Computed properties of BaAl2SiSe6 (P1)

This crystal was modelled from BaGa2SiSe6 (P1) by replacing Ga by Al.

Our DFT code relaxed the cell in r2SCAN, with our DFT code's soft PAW datasets, plane waves to 500 eV, Gaussian smearing of 0.02 eV. That geometry also served for G0W0@PBEsol (VASP). A copy was also relaxed with PBEsol (our DFT code).

Computing times, on virtual CPUs of a shared AMD EPYC server
Method | k-points | One run
r2SCAN (our DFT code) | 4×4×4 | 2.1 min on 1 CPU
PBEsol (our DFT code) | 4×4×4 | 74 s on 1 CPU
r2SCAN+D3(BJ)-ATM (our DFT code) | 4×4×4 | 61 s on 1 CPU
HSE06 (VASP) | 2×2×2 | not given
G0W0@PBEsol (VASP) | 2×2×2 | not given
evGW0@r2SCAN (VASP) | 2×2×2 | not given
One run is the wall time to compute the 10-atom cell from scratch, at fixed geometry with those k-points, plus any analysis of its bands, orbitals and charges, which differs between methods.

The G0W0@PBEsol k-mesh misses a band edge, which was reached by a step of 0.15 eV along the r2SCAN bands.

data_BaAl2SiSe6
_symmetry_space_group_name_H-M 'P1'
_symmetry_Int_Tables_number 1
_cell_length_a 6.463
_cell_length_b 6.57
_cell_length_c 6.714
_cell_angle_alpha 98.88
_cell_angle_beta 103.93
_cell_angle_gamma 98.15
loop_
_atom_site_label
_atom_site_fract_x
_atom_site_fract_y
_atom_site_fract_z
Si1 0.3974 0.8328 0.5629
Al1 0.553 0.403 0.8302
Al2 0.8141 0.5438 0.4208
Se1 0.1365 0.6109 0.2984
Se2 0.2664 0.1389 0.5852
Se3 0.4538 0.7438 0.8835
Se4 0.592 0.2734 0.145
Se5 0.7126 0.8818 0.4692
Se6 0.8929 0.4514 0.7553
Ba1 0.0192 0.0051 0.9921

Property | r2SCAN | G0W0@PBEsol | PBEsol
Band gap (eV) | 2.83 | 3.46 | 2.17
Formation energy (eV/atom) | −1.212 | n/a | −1.015
Volume per atom (Å³) | 26.86 | n/a | 25.73
Mean static permittivity | 12.7 | n/a | 13.6
Bulk modulus (GPa) | n/a | n/a | 31

In r2SCAN the gap is indirect; the valence edge is mainly Se p. The self-consistent evGW0@r2SCAN in the program VASP gives a band gap of 3.77 eV.

At 0 K, r2SCAN finds no imaginary vibration at the zone centre.